Relaxed structures: NbMoS2Se2

In NbMoS2Se2, one Se atom in 8 (site 4 of 4) was replaced by P or As. All runs used one cell of 24 atoms, in which the atoms and the lattice relaxed.

NbMoS2Se2 (Pm), relaxed in r2SCAN+D3(BJ):
{"group": "Pm", "cell": {"a": 5.741, "b": 3.312, "c": 12.625, "beta": 90.39}, "sites": [["Mo", "1a", 0.3325, 0, 0.7524], ["Mo", "1b", 0.8253, 0.5, 0.7527], ["Nb", "1a", 0.683, 0, 0.2525], ["Nb", "1b", 0.1599, 0.5, 0.2524], ["S", "1a", 0.6607, 0, 0.633], ["S", "1a", 0.6641, 0, 0.8728], ["S", "1b", 0.1639, 0.5, 0.87], ["S", "1b", 0.8368, 0.5, 0.3759], ["Se", "1a", 0.3376, 0, 0.1194], ["Se", "1a", 0.3413, 0, 0.3856], ["Se", "1b", 0.1596, 0.5, 0.6207], ["Se", "1b", 0.8353, 0.5, 0.1126]]}

NbMoS2Se2 (Pm), relaxed in rVV10:
{"group": "Pm", "cell": {"a": 5.818, "b": 3.358, "c": 12.741, "beta": 90.61}, "sites": [["Mo", "1a", 0.8233, 0, 0.753], ["Mo", "1b", 0.3309, 0.5, 0.7527], ["Nb", "1a", 0.1651, 0, 0.2524], ["Nb", "1b", 0.6814, 0.5, 0.2526], ["S", "1a", 0.163, 0, 0.8708], ["S", "1a", 0.8406, 0, 0.3757], ["S", "1b", 0.658, 0.5, 0.6326], ["S", "1b", 0.6634, 0.5, 0.8739], ["Se", "1a", 0.1565, 0, 0.6194], ["Se", "1a", 0.8362, 0, 0.1119], ["Se", "1b", 0.3377, 0.5, 0.1171], ["Se", "1b", 0.3438, 0.5, 0.3879]]}

NbMoS2Se2 (Pm), relaxed in HSE06+D3(BJ):
{"group": "Pm", "cell": {"a": 5.631, "b": 3.247, "c": 12.159, "beta": 90.4}, "sites": [["Mo", "1a", 0.333, 0, 0.7523], ["Mo", "1b", 0.8264, 0.5, 0.7526], ["Nb", "1a", 0.6841, 0, 0.253], ["Nb", "1b", 0.1571, 0.5, 0.2524], ["S", "1a", 0.6616, 0, 0.6284], ["S", "1a", 0.6648, 0, 0.8769], ["S", "1b", 0.1648, 0.5, 0.8744], ["S", "1b", 0.8356, 0.5, 0.382], ["Se", "1a", 0.3373, 0, 0.1147], ["Se", "1a", 0.3406, 0, 0.39], ["Se", "1b", 0.1602, 0.5, 0.6161], ["Se", "1b", 0.8345, 0.5, 0.1072]]}

P substituting for Se (site 4 of 4) in NbMoS2Se2 (Pm), 1 in 8, relaxed in r2SCAN+D3(BJ):
24
Lattice="0 -6.6038 0 5.7429 -3.3019 0.0169 0.0417 3.3019 12.5778" pbc="T T T"
Se 0.943 -3.302 1.385
Se 3.825 -8.252 1.47
Se 3.825 -4.956 1.47
P 0.977 -6.604 1.557
Nb 1.832 -4.981 3.143
Nb 4.842 -3.302 3.15
Nb 1.832 -1.622 3.143
Nb 4.84 -6.604 3.165
S 0.944 -3.302 4.713
S 0.948 0 4.757
Se 3.803 -4.96 4.853
Se 3.803 -1.644 4.853
Se 4.846 -6.604 7.824
Se 4.845 -3.302 7.826
S 1.971 -4.953 7.972
S 1.971 -1.651 7.972
Mo 3.859 -4.953 9.487
Mo 1.029 -3.302 9.477
Mo 3.859 -1.651 9.487
Mo 1.029 0 9.481
S 4.835 -3.302 10.972
S 1.959 -1.656 11.002
S 4.84 0 10.975
S 1.959 1.656 11.002

P substituting for Se (site 4 of 4) in NbMoS2Se2 (Pm), 1 in 8, relaxed in rVV10:
24
Lattice="0 -6.6953 0 5.8121 -3.3477 0.0356 0.0827 3.3477 12.7078" pbc="T T T"
Se 0.968 -3.348 1.408
Se 3.878 -8.362 1.462
Se 3.878 -5.029 1.462
P 0.971 -6.695 1.579
Nb 4.859 -6.695 3.208
Nb 1.893 -5.054 3.189
Nb 4.899 -3.348 3.188
Nb 1.893 -1.641 3.189
S 0.954 -3.348 4.75
S 0.955 0 4.809
Se 3.857 -5.025 4.951
Se 3.857 -1.67 4.951
Se 4.946 -6.695 7.904
Se 4.945 -3.348 7.907
S 2.034 -5.022 8.055
S 2.034 -1.674 8.055
Mo 3.94 -5.022 9.601
Mo 1.079 -3.348 9.581
Mo 3.94 -1.673 9.601
Mo 1.079 0 9.585
S 4.924 -3.348 11.109
S 2.012 -1.679 11.134
S 4.929 0 11.112
S 2.012 1.679 11.134

P substituting for Se (site 4 of 4) in NbMoS2Se2 (Pm), 1 in 8, relaxed in HSE06+D3(BJ):
24
Lattice="0 -6.4715 0 5.6319 -3.2357 0.0101 0.0273 3.2357 12.1209" pbc="T T T"
Se 0.917 -3.236 1.266
Se 3.754 -8.09 1.354
P 0.974 -6.471 1.429
Se 3.754 -4.853 1.354
Nb 4.764 -6.471 3.043
Nb 1.787 -4.884 3.024
Nb 4.732 -3.236 3.038
Nb 1.787 -1.588 3.024
S 0.919 -3.236 4.614
S 0.931 0 4.64
Se 3.722 -4.861 4.73
Se 3.722 -1.611 4.73
Se 4.739 -6.471 7.48
Se 4.738 -3.236 7.484
S 1.92 -4.854 7.627
S 1.92 -1.617 7.627
Mo 3.774 -4.854 9.141
Mo 0.996 -3.236 9.131
Mo 3.774 -1.617 9.141
Mo 0.996 0 9.138
S 4.731 -3.236 10.623
S 4.74 0 10.627
S 1.91 -1.626 10.653
S 1.91 1.626 10.653

As substituting for Se (site 4 of 4) in NbMoS2Se2 (Pm), 1 in 8, relaxed in r2SCAN+D3(BJ):
24
Lattice="0 -6.5848 0 5.729 -3.2924 0.0177 0.0427 3.2924 12.6676" pbc="T T T"
As 0.96 -6.585 1.35
Se 0.936 -3.292 1.428
Se 3.807 -8.235 1.513
Se 3.807 -4.935 1.513
Nb 4.808 -6.585 3.192
Nb 1.819 -4.966 3.215
Nb 4.838 -3.292 3.222
Nb 1.819 -1.618 3.215
S 0.954 -3.292 4.749
S 0.944 0 4.792
Se 3.783 -4.938 4.905
Se 3.783 -1.647 4.905
Se 4.843 -6.585 7.884
Se 4.842 -3.292 7.886
S 1.973 -4.939 8.031
S 1.973 -1.646 8.031
Mo 3.858 -4.939 9.549
Mo 1.034 -3.292 9.541
Mo 3.858 -1.646 9.549
Mo 1.034 0 9.543
S 4.83 -3.292 11.039
S 4.833 0 11.04
S 1.963 -1.649 11.066
S 1.963 1.649 11.066

As substituting for Se (site 4 of 4) in NbMoS2Se2 (Pm), 1 in 8, relaxed in rVV10:
24
Lattice="0 -6.6697 0 5.7934 -3.3349 0.0278 0.0651 3.3349 12.8275" pbc="T T T"
As 0.944 -6.67 1.322
Se 3.845 -8.338 1.52
Se 3.845 -5.002 1.52
Se 0.955 -3.335 1.453
Nb 4.834 -6.67 3.239
Nb 1.857 -5.037 3.279
Nb 4.898 -3.335 3.289
Nb 1.857 -1.633 3.279
S 0.958 -3.335 4.809
S 0.946 0 4.876
Se 3.824 -4.997 5.005
Se 3.824 -1.673 5.005
Se 4.926 -6.67 7.972
Se 4.925 -3.335 7.974
S 2.022 -5.003 8.126
S 2.022 -1.667 8.126
Mo 3.925 -5.002 9.673
Mo 1.071 -3.335 9.66
Mo 3.925 -1.667 9.673
Mo 1.071 0 9.662
S 4.906 -3.335 11.189
S 2.006 -1.669 11.212
S 4.909 0 11.188
S 2.006 1.669 11.212

As substituting for Se (site 4 of 4) in NbMoS2Se2 (Pm), 1 in 8, relaxed in HSE06+D3(BJ) (doubtful: this method may have relaxed the cell to another structure than the given one):
24
Lattice="0 -6.4432 0 5.5746 -3.2216 -0.0044 -0.0061 3.2216 12.2833" pbc="T T T"
As 1.071 -6.443 1.175
Se 3.706 -8.076 1.386
Se 3.706 -4.81 1.386
Se 0.874 -3.222 1.359
Nb 4.64 -6.443 3.091
Nb 1.736 -4.896 3.14
Nb 4.632 -3.222 3.15
Nb 1.736 -1.547 3.14
S 0.911 -3.222 4.666
S 0.881 0 4.741
Se 3.653 -4.829 4.82
Se 3.653 -1.614 4.82
Se 4.676 -6.443 7.566
Se 4.671 -3.222 7.566
S 1.881 -4.833 7.717
S 1.881 -1.611 7.717
Mo 3.725 -4.833 9.233
Mo 0.974 -3.222 9.236
Mo 3.725 -1.61 9.233
Mo 0.97 0 9.235
S 4.671 -3.222 10.728
S 4.679 0 10.727
S 1.882 -1.609 10.756
S 1.882 1.609 10.756
